Relaxed structures: VPt2SSe5

In VPt2SSe5, every V atom was replaced by Zr, Nb or Sn. Each began in the structure of VPt2SSe5, and the atoms and the lattice relaxed within its symmetry.

VPt2SSe5 (P3m1), spin-polarized, unstable to distortion according to a learned potential, relaxed in rev-vdW-DF2 (VASP):
{"group": "P3m1", "cell": {"a": 3.675, "c": 15.678}, "sites": [["Pt", "1b", "1/3", "2/3", 0.0007], ["Pt", "1b", "1/3", "2/3", 0.3327], ["S", "1a", 0, 0, 0.5853], ["Se", "1a", 0, 0, 0.2471], ["Se", "1a", 0, 0, 0.9143], ["Se", "1c", "2/3", "1/3", 0.0867], ["Se", "1c", "2/3", "1/3", 0.4193], ["Se", "1c", "2/3", "1/3", 0.754], ["V", "1b", "1/3", "2/3", 0.66]]}

VPt2SSe5 (P3m1), spin-polarized, unstable to distortion according to a learned potential, relaxed in r2SCAN+D3(BJ) (GPAW):
{"group": "P3m1", "cell": {"a": 3.648, "c": 15.94}, "sites": [["Pt", "1b", "1/3", "2/3", 0.335], ["Pt", "1b", "1/3", "2/3", 0.9983], ["S", "1a", 0, 0, 0.5861], ["Se", "1a", 0, 0, 0.2514], ["Se", "1a", 0, 0, 0.9144], ["Se", "1c", "2/3", "1/3", 0.0823], ["Se", "1c", "2/3", "1/3", 0.4192], ["Se", "1c", "2/3", "1/3", 0.753], ["V", "1b", "1/3", "2/3", 0.6603]]}

ZrPt2SSe5 (P3m1), relaxed in rev-vdW-DF2 (VASP):
{"group": "P3m1", "cell": {"a": 3.742, "c": 16.312}, "sites": [["Pt", "1b", "1/3", "2/3", 0.0124], ["Pt", "1b", "1/3", "2/3", 0.3219], ["S", "1a", 0, 0, 0.5746], ["Se", "1a", 0, 0, 0.2421], ["Se", "1a", 0, 0, 0.9314], ["Se", "1c", "2/3", "1/3", 0.0924], ["Se", "1c", "2/3", "1/3", 0.403], ["Se", "1c", "2/3", "1/3", 0.7613], ["Zr", "1b", "1/3", "2/3", 0.6608]]}

ZrPt2SSe5 (P3m1), relaxed in r2SCAN+D3(BJ) (GPAW):
{"group": "P3m1", "cell": {"a": 3.716, "c": 16.661}, "sites": [["Pt", "1b", "1/3", "2/3", 0.0109], ["Pt", "1b", "1/3", "2/3", 0.324], ["S", "1a", 0, 0, 0.5766], ["Se", "1a", 0, 0, 0.2464], ["Se", "1a", 0, 0, 0.9323], ["Se", "1c", "2/3", "1/3", 0.0886], ["Se", "1c", "2/3", "1/3", 0.4027], ["Se", "1c", "2/3", "1/3", 0.7579], ["Zr", "1b", "1/3", "2/3", 0.6606]]}

NbPt2SSe5 (P3m1), relaxed in r2SCAN+D3(BJ) (GPAW):
{"group": "P3m1", "cell": {"a": 3.624, "c": 16.999}, "sites": [["Nb", "1b", "1/3", "2/3", 0.6596], ["Pt", "1b", "1/3", "2/3", 0.0049], ["Pt", "1b", "1/3", "2/3", 0.3315], ["S", "1a", 0, 0, 0.5774], ["Se", "1a", 0, 0, 0.2521], ["Se", "1a", 0, 0, 0.9251], ["Se", "1c", "2/3", "1/3", 0.0844], ["Se", "1c", "2/3", "1/3", 0.4112], ["Se", "1c", "2/3", "1/3", 0.7539]]}

ZrPt2SSe5 (P3m1), held on the lattice of VPt2SSe5, relaxed in rev-vdW-DF2 (VASP):
{"group": "P3m1", "cell": {"a": 3.675, "c": 15.677}, "sites": [["Pt", "1b", "1/3", "2/3", 0.0107], ["Pt", "1b", "1/3", "2/3", 0.3241], ["S", "1a", 0, 0, 0.569], ["Se", "1a", 0, 0, 0.2399], ["Se", "1a", 0, 0, 0.9253], ["Se", "1c", "2/3", "1/3", 0.0951], ["Se", "1c", "2/3", "1/3", 0.4096], ["Se", "1c", "2/3", "1/3", 0.7658], ["Zr", "1b", "1/3", "2/3", 0.6604]]}

ZrPt2SSe5 (P3m1), held on the lattice of VPt2SSe5, relaxed in r2SCAN+D3(BJ) (GPAW):
{"group": "P3m1", "cell": {"a": 3.648, "c": 15.941}, "sites": [["Pt", "1b", "1/3", "2/3", 0.011], ["Pt", "1b", "1/3", "2/3", 0.3241], ["S", "1a", 0, 0, 0.571], ["Se", "1a", 0, 0, 0.2418], ["Se", "1a", 0, 0, 0.9275], ["Se", "1c", "2/3", "1/3", 0.0933], ["Se", "1c", "2/3", "1/3", 0.4076], ["Se", "1c", "2/3", "1/3", 0.7632], ["Zr", "1b", "1/3", "2/3", 0.6605]]}
